Computed properties of BaCaAg4Ge4 (P4/nmm)

BaCaAg4Ge4 was built from BaAg2Ge2 (I4/mmm) by making a 2 + 2 superlattice of Ba and Ca (001) planes.

How was it computed?
Structure relaxed by r2SCAN in the program VASP. Relaxed separately: PBEsol (VASP) and the machine-learned potential PET-MAD-S 1.6.

Computing times, on virtual CPUs of a shared Intel Xeon server
Method | k-points | One run
r2SCAN (VASP) | 7×7×2 | not given
r2SCAN (GPAW) | 7×7×2 | 17 min on 8 CPUs
PBEsol (VASP) | 7×7×2 | not given
MGGAC (VASP) | 7×7×2 | not given
PET-MAD-S 1.6 | n/a | under 1 s on 1 CPU
One run is the wall time to compute the 20-atom cell from scratch, at fixed geometry with those k-points, plus any analysis of its bands, orbitals and charges, which differs between methods.

The density of states is a broadened average over interpolated bands, and can be 20% or more from the value at the Fermi level itself. A review of the runs doubts the density of states, as the k-mesh, or the interpolation on it, may be too coarse.

Where are the atoms?
The crystal is tetragonal (P4/nmm). Its primitive cell in POSCAR format:
BaCaAg4Ge4
1.0
0 -4.4851 0
-4.4851 0 0
0 0 -21.6013
Ge Ag Ca Ba
8 8 2 2
Direct
0.5 0.5 0.942
0.5 0.5 0.444
0 0 0.1889
0 0 0.6966
0 0 0.808
0 0 0.306
0.5 0.5 0.0534
0.5 0.5 0.5611
0 0.5 0.875
0 0.5 0.375
0.5 0 0.1181
0.5 0 0.6319
0.5 0 0.875
0.5 0 0.375
0 0.5 0.1181
0 0.5 0.6319
0 0 0.9965
0.5 0.5 0.7535
0 0 0.5033
0.5 0.5 0.2467

What is known of its stability?
At 0 K, PET-MAD-S 1.6 finds no imaginary vibration in a supercell of 80 atoms.

What does the calculation predict?
Method | Formation energy (eV/atom) | Volume per atom (Å³) | Bulk modulus (GPa) | Density of states within 0.4 eV of E_F (states/eV per atom)
r2SCAN | −0.330 | 21.73 | n/a | 0.32
PBEsol | −0.353 | 21.04 | n/a | 0.33
PET-MAD-S 1.6 | −0.334 | 21.66 | 67 | n/a

It has no band gap in r2SCAN, and the states at the Fermi level are mainly Ge p and Ag d.